Monoclinic Fe3NiSb3As5 from first principles

Fe3NiSb3As5 was derived from Fe3NiSb8 (P2/m) by replacing 62.5% of the Sb by As in an ordered pattern.

Method
Structure relaxed by PBE in our DFT code. Also run on that structure: r2SCAN (our DFT code). Relaxed separately: the machine-learned potential PET-OMat-S.

Computing times, on virtual CPUs of a shared Intel Xeon (Granite Rapids) server
Method | k-points | One run
PBE (our DFT code) | 6×10×3 | 2.5 min on 16 CPUs
r2SCAN (our DFT code) | 6×10×3 | 5.9 min on 8 CPUs
PET-OMat-S | n/a | 1 s on 1 CPU
One run is the wall time to compute the 12-atom cell from scratch, at fixed geometry with those k-points, plus any analysis of its bands, orbitals and charges, which differs between methods.

The density of states is a broadened average over interpolated bands, and can be 20% or more from the value at the Fermi level itself. The spins were started parallel, and another order may lie lower.

Properties
Property | PBE | PET-OMat-S | r2SCAN
Formation energy (eV/atom) | −0.143 | −0.132 | n/a
Spin moment per atom (μB) | 0.08 | n/a | 0.18
Volume per atom (Å³) | 17.49 | 17.56 | n/a
Bulk modulus (GPa) | n/a | 99 | n/a
Density of states within 0.4 eV of E_F (states/eV per atom) | 0.44 | n/a | 0.35

It has no band gap in PBE, and the states at the Fermi level are mainly Fe d. Local-orbital LDA in the program CP2K has no result, as it didn't converge within the allowed steps.

Stability
At 0 K, PET-OMat-S finds no imaginary vibration in a supercell of 48 atoms. Its PBE energy of mixing from Fe3NiSb8 and Fe3NiAs8 in the P2/m structure is +45 meV/atom.

Structure
The crystal is monoclinic (Pm). Its primitive cell in POSCAR format:
Fe3NiSb3As5
1.0
5.4406 0 -0.0279
0 3.1135 0
-0.1032 0 12.3887
Fe Ni As Sb
3 1 5 3
Direct
0.5305 0.5 0.7512
0.4779 0.5 0.2553
0.0022 0 0.0014
0.9794 0 0.4949
0.6945 0.5 0.9329
0.6802 0.5 0.4234
0.3105 0.5 0.0701
0.1859 0 0.3189
0.8143 0 0.6812
0.3219 0.5 0.5689
0.1965 0 0.8215
0.8062 0 0.1804